Relaxed structures: MgZrO3

In MgZrO3, one Mg atom in 8 was replaced by Li, Al or Ga. All runs used one cell of 40 atoms, in which the atoms and the lattice relaxed.

Li substituting for Mg in MgZrO3 (R-3), 1 in 8, spin-polarized, relaxed in r2SCAN:
{"group": "R3", "cell": {"a": 10.695, "c": 14.107}, "sites": [["Li", "3a", 0, 0, 0.8632], ["Mg", "3a", 0, 0, 0.1458], ["Mg", "9b", 0.1667, 0.3346, 0.1878], ["Mg", "9b", 0.1672, 0.8325, 0.4789], ["O", "9b", 0.0007, 0.3514, 0.7497], ["O", "9b", 0.0163, 0.8325, 0.0814], ["O", "9b", 0.0167, 0.1807, 0.5851], ["O", "9b", 0.0179, 0.6829, 0.5831], ["O", "9b", 0.15, 0.0013, 0.251], ["O", "9b", 0.1552, 0.1544, 0.7457], ["O", "9b", 0.1582, 0.4746, 0.5845], ["O", "9b", 0.1683, 0.6845, 0.0822], ["Zr", "3a", 0, 0, 0.3596], ["Zr", "3a", 0, 0, 0.6473], ["Zr", "9b", 0.1655, 0.3355, 0.6913], ["Zr", "9b", 0.1664, 0.8327, 0.9739]]}

Li substituting for Mg in MgZrO3 (R-3), 1 in 8, spin-polarized, relaxed in PBEsol:
{"group": "R3", "cell": {"a": 10.677, "c": 14.062}, "sites": [["Li", "3a", 0, 0, 0.862], ["Mg", "3a", 0, 0, 0.1453], ["Mg", "9b", "1/6", 0.3346, 0.1884], ["Mg", "9b", 0.1673, 0.8323, 0.4784], ["O", "9b", 0.0001, 0.8462, 0.7458], ["O", "9b", 0.0012, 0.3518, 0.7496], ["O", "9b", 0.0165, 0.8321, 0.0812], ["O", "9b", 0.0175, 0.181, 0.5851], ["O", "9b", 0.0183, 0.6828, 0.5835], ["O", "9b", 0.1499, 0.0016, 0.2513], ["O", "9b", 0.158, 0.4742, 0.5846], ["O", "9b", 0.1687, 0.6851, 0.082], ["Zr", "3a", 0, 0, 0.3593], ["Zr", "3a", 0, 0, 0.6475], ["Zr", "9b", 0.1656, 0.335, 0.6911], ["Zr", "9b", 0.1664, 0.8329, 0.9742]]}

Li substituting for Mg in MgZrO3 (R-3), 1 in 8, spin-polarized, relaxed in r2SCAN+D3(BJ)-ATM:
{"group": "R3", "cell": {"a": 10.673, "c": 14.052}, "sites": [["Li", "3a", 0, 0, 0.8632], ["Mg", "3a", 0, 0, 0.1458], ["Mg", "9b", 0.1667, 0.3346, 0.1878], ["Mg", "9b", 0.1672, 0.8326, 0.4789], ["O", "9b", 0.0003, 0.3513, 0.7498], ["O", "9b", 0.0166, 0.8328, 0.0816], ["O", "9b", 0.0166, 0.1809, 0.585], ["O", "9b", 0.0178, 0.6832, 0.583], ["O", "9b", 0.1499, 0.001, 0.2509], ["O", "9b", 0.1552, 0.1543, 0.746], ["O", "9b", 0.1588, 0.4751, 0.5843], ["O", "9b", 0.168, 0.6844, 0.0823], ["Zr", "3a", 0, 0, 0.3599], ["Zr", "3a", 0, 0, 0.6473], ["Zr", "9b", 0.1655, 0.3356, 0.6915], ["Zr", "9b", 0.1664, 0.8326, 0.9736]]}

Al substituting for Mg in MgZrO3 (R-3), 1 in 8, spin-polarized, relaxed in r2SCAN:
{"group": "R3", "cell": {"a": 10.647, "c": 13.914}, "sites": [["Al", "3a", 0, 0, 0.8468], ["Mg", "3a", 0, 0, 0.1502], ["Mg", "9b", 0.0041, 0.5032, 0.8546], ["Mg", "9b", 0.1665, 0.336, 0.4783], ["O", "9b", 0.0028, 0.8584, 0.7518], ["O", "9b", 0.0052, 0.3534, 0.7485], ["O", "9b", 0.0146, 0.8327, 0.0842], ["O", "9b", 0.018, 0.193, 0.5842], ["O", "9b", 0.0193, 0.6849, 0.5849], ["O", "9b", 0.151, 0.0009, 0.2541], ["O", "9b", 0.1587, 0.6834, 0.0817], ["O", "9b", 0.1659, 0.0124, 0.9126], ["Zr", "3a", 0, 0, 0.3705], ["Zr", "3a", 0, 0, 0.6252], ["Zr", "9b", 0.0007, 0.4994, 0.6404], ["Zr", "9b", 0.002, 0.5042, 0.3605]]}

Al substituting for Mg in MgZrO3 (R-3), 1 in 8, spin-polarized, relaxed in PBEsol:
{"group": "R3", "cell": {"a": 10.628, "c": 13.896}, "sites": [["Al", "3a", 0, 0, 0.8483], ["Mg", "3a", 0, 0, 0.1484], ["Mg", "9b", 0.0031, 0.5026, 0.8547], ["Mg", "9b", 0.1664, 0.3353, 0.478], ["O", "9b", 0.0039, 0.8593, 0.7525], ["O", "9b", 0.0047, 0.3531, 0.7482], ["O", "9b", 0.0154, 0.8326, 0.0835], ["O", "9b", 0.0185, 0.1914, 0.5843], ["O", "9b", 0.0194, 0.6852, 0.5851], ["O", "9b", 0.1508, 0.0013, 0.2535], ["O", "9b", 0.1604, 0.6839, 0.0813], ["O", "9b", 0.1668, 0.0132, 0.9138], ["Zr", "3a", 0, 0, 0.367], ["Zr", "3a", 0, 0, 0.6293], ["Zr", "9b", 0.0006, 0.4996, 0.6406], ["Zr", "9b", 0.0015, 0.5036, 0.3601]]}

Al substituting for Mg in MgZrO3 (R-3), 1 in 8, spin-polarized, relaxed in r2SCAN+D3(BJ)-ATM:
{"group": "R3", "cell": {"a": 10.625, "c": 13.873}, "sites": [["Al", "3a", 0, 0, 0.8467], ["Mg", "3a", 0, 0, 0.1502], ["Mg", "9b", 0.0041, 0.5032, 0.8546], ["Mg", "9b", 0.1665, 0.3361, 0.4782], ["O", "9b", 0.0025, 0.8582, 0.7518], ["O", "9b", 0.0048, 0.3532, 0.7487], ["O", "9b", 0.0147, 0.833, 0.0842], ["O", "9b", 0.0178, 0.1932, 0.5841], ["O", "9b", 0.0192, 0.6851, 0.5848], ["O", "9b", 0.1507, 0.0005, 0.2542], ["O", "9b", 0.1583, 0.6832, 0.0817], ["O", "9b", 0.166, 0.0126, 0.9126], ["Zr", "3a", 0, 0, 0.3707], ["Zr", "3a", 0, 0, 0.6249], ["Zr", "9b", 0.0006, 0.4994, 0.6403], ["Zr", "9b", 0.0019, 0.5041, 0.3605]]}

Al substituting for Mg in MgZrO3 (R-3), 1 in 8, spin-polarized, relaxed in HSE06:
{"group": "R3", "cell": {"a": 10.633, "c": 13.888}, "sites": [["Al", "3a", 0, 0, 0.8468], ["Mg", "3a", 0, 0, 0.1499], ["Mg", "9b", 0.0042, 0.5032, 0.8551], ["Mg", "9b", 0.1665, 0.336, 0.4779], ["O", "9b", 0.0035, 0.8587, 0.7514], ["O", "9b", 0.0058, 0.3539, 0.748], ["O", "9b", 0.0143, 0.8318, 0.0838], ["O", "9b", 0.0184, 0.1929, 0.5846], ["O", "9b", 0.0196, 0.6848, 0.5854], ["O", "9b", 0.1515, 0.0019, 0.2545], ["O", "9b", 0.1592, 0.6837, 0.0813], ["O", "9b", 0.1663, 0.0122, 0.9129], ["Zr", "3a", 0, 0, 0.3702], ["Zr", "3a", 0, 0, 0.6254], ["Zr", "9b", 0.0008, 0.4997, 0.6411], ["Zr", "9b", 0.002, 0.504, 0.3598]]}

Ga substituting for Mg in MgZrO3 (R-3), 1 in 8, relaxed in r2SCAN:
{"group": "R3", "cell": {"a": 10.657, "c": 14.109}, "sites": [["Ga", "3a", 0, 0, 0.8537], ["Mg", "3a", 0, 0, 0.1461], ["Mg", "9b", 0.0005, 0.5004, 0.1454], ["Mg", "9b", 0.001, 0.5009, 0.8543], ["O", "9b", 0.0019, 0.8535, 0.7504], ["O", "9b", 0.0021, 0.351, 0.7501], ["O", "9b", 0.0164, 0.8332, 0.0823], ["O", "9b", 0.0179, 0.1847, 0.5841], ["O", "9b", 0.0183, 0.6831, 0.5839], ["O", "9b", 0.1505, 0.0009, 0.2516], ["O", "9b", 0.167, 0.684, 0.0824], ["O", "9b", 0.1733, 0.4916, 0.582], ["Zr", "3a", 0, 0, 0.3592], ["Zr", "3a", 0, 0, 0.6384], ["Zr", "9b", 0.1663, 0.832, 0.6921], ["Zr", "9b", 0.1663, 0.3341, 0.9755]]}

Ga substituting for Mg in MgZrO3 (R-3), 1 in 8, relaxed in PBEsol:
{"group": "R3", "cell": {"a": 10.651, "c": 14.078}, "sites": [["Ga", "3a", 0, 0, 0.8548], ["Mg", "3a", 0, 0, 0.1454], ["Mg", "9b", 0.0005, 0.5004, 0.1448], ["Mg", "9b", 0.0008, 0.5008, 0.855], ["O", "9b", 0.0024, 0.853, 0.7496], ["O", "9b", 0.0025, 0.3514, 0.75], ["O", "9b", 0.0166, 0.8327, 0.082], ["O", "9b", 0.0184, 0.184, 0.5843], ["O", "9b", 0.019, 0.6827, 0.5839], ["O", "9b", 0.1503, 0.0015, 0.2517], ["O", "9b", 0.168, 0.6847, 0.0823], ["O", "9b", 0.1707, 0.4888, 0.5829], ["Zr", "3a", 0, 0, 0.3588], ["Zr", "3a", 0, 0, 0.6394], ["Zr", "9b", 0.1665, 0.3343, 0.976], ["Zr", "9b", 0.1667, 0.8321, 0.6916]]}

Ga substituting for Mg in MgZrO3 (R-3), 1 in 8, relaxed in r2SCAN+D3(BJ)-ATM:
{"group": "R3", "cell": {"a": 10.634, "c": 14.063}, "sites": [["Ga", "3a", 0, 0, 0.8534], ["Mg", "3a", 0, 0, 0.1462], ["Mg", "9b", 0.0005, 0.5003, 0.1454], ["Mg", "9b", 0.001, 0.501, 0.8543], ["O", "9b", 0.0016, 0.8536, 0.7506], ["O", "9b", 0.0018, 0.3508, 0.7502], ["O", "9b", 0.0166, 0.8335, 0.0825], ["O", "9b", 0.0177, 0.185, 0.584], ["O", "9b", 0.0182, 0.6834, 0.5839], ["O", "9b", 0.1503, 0.0006, 0.2514], ["O", "9b", 0.1665, 0.6838, 0.0825], ["O", "9b", 0.1737, 0.4919, 0.5819], ["Zr", "3a", 0, 0, 0.3594], ["Zr", "3a", 0, 0, 0.6379], ["Zr", "9b", 0.1663, 0.8319, 0.6923], ["Zr", "9b", 0.1663, 0.3342, 0.9753]]}

Ga substituting for Mg in MgZrO3 (R-3), 1 in 8, relaxed in HSE06:
{"group": "R3", "cell": {"a": 10.649, "c": 14.122}, "sites": [["Ga", "3a", 0, 0, 0.8552], ["Mg", "3a", 0, 0, 0.1454], ["Mg", "9b", 0.0008, 0.5007, 0.8549], ["Mg", "9b", 0.0008, 0.5009, 0.1448], ["O", "9b", 0.0024, 0.8521, 0.7491], ["O", "9b", 0.0027, 0.3512, 0.75], ["O", "9b", 0.0163, 0.8324, 0.0817], ["O", "9b", 0.0184, 0.1833, 0.5847], ["O", "9b", 0.0189, 0.682, 0.5838], ["O", "9b", 0.1508, 0.0019, 0.2519], ["O", "9b", 0.1688, 0.6848, 0.082], ["O", "9b", 0.171, 0.4894, 0.5831], ["Zr", "3a", 0, 0, 0.3579], ["Zr", "3a", 0, 0, 0.6406], ["Zr", "9b", 0.1662, 0.3341, 0.9766], ["Zr", "9b", 0.1667, 0.832, 0.6909]]}
